Computed properties of Ag3AlGa2Se6 (C2)

This crystal was built from AgAlSe2 (P-4m2) by replacing 66.7% of the Al by Ga in an ordered pattern.

Structure relaxed by r2SCAN in our DFT code. Also run on that structure: the hybrid HSE06 (VASP). Relaxed separately: PBEsol (our DFT code).

Computing times, on virtual CPUs of a shared AMD EPYC server
Method | k-points | One run
r2SCAN (our DFT code) | 5×5×4 | 3 min on 1 CPU
PBEsol (our DFT code) | 5×5×4 | 2.6 min on 1 CPU
rSCAN (VASP) | 5×5×4 | not given
HSE06 (VASP) | 3×3×2 | not given
One run is the wall time to compute the 12-atom cell from scratch, at fixed geometry with those k-points, plus any analysis of its bands, orbitals and charges, which differs between methods.

The crystal is monoclinic (C2). Its primitive cell in POSCAR format:
Ag3AlGa2Se6
1.0
3.9472 -3.9472 0
-3.9471 0.0001 -6.3522
3.9478 3.9478 -6.3528
Al Ga Se Ag
1 2 6 3
Direct
0.6669 0.3333 0.1667
0.0001 0.0004 0.5
0.333 0.6663 0.8333
0.5758 0.6472 0.0748
0.9063 0.3164 0.4063
0.241 0.9827 0.742
0.9232 0.3503 0.927
0.262 0.0195 0.2586
0.5916 0.6839 0.5913
0.0001 0.9998 0.0014
0.3337 0.6669 0.332
0.6663 0.3333 0.6667

Al has 4 Se at 2.42 Å; Ga has 4 Se at 2.44 Å; Ag has 4 Se at 2.64 to 2.65 Å.

At 0 K, r2SCAN finds no imaginary vibration at the zone centre.

Property | Method and value
Band gap (eV) | r2SCAN gives 0.64, HSE06 gives 1.20, PBEsol gives 0.07
Formation energy (eV/atom) | r2SCAN gives −0.573, PBEsol gives −0.432
Volume per atom (Å³) | r2SCAN gives 24.75, PBEsol gives 24.21
Bulk modulus (GPa) | PBEsol gives 61
Harmonic-mean electron mass (m_e) | r2SCAN gives 0.106
Harmonic-mean hole mass (m_e) | r2SCAN gives 0.26

In r2SCAN the gap is direct in this ordered cell; the valence edge is mainly Se p and Ag d; the conduction edge is mainly Ag s, Se s and Ga s.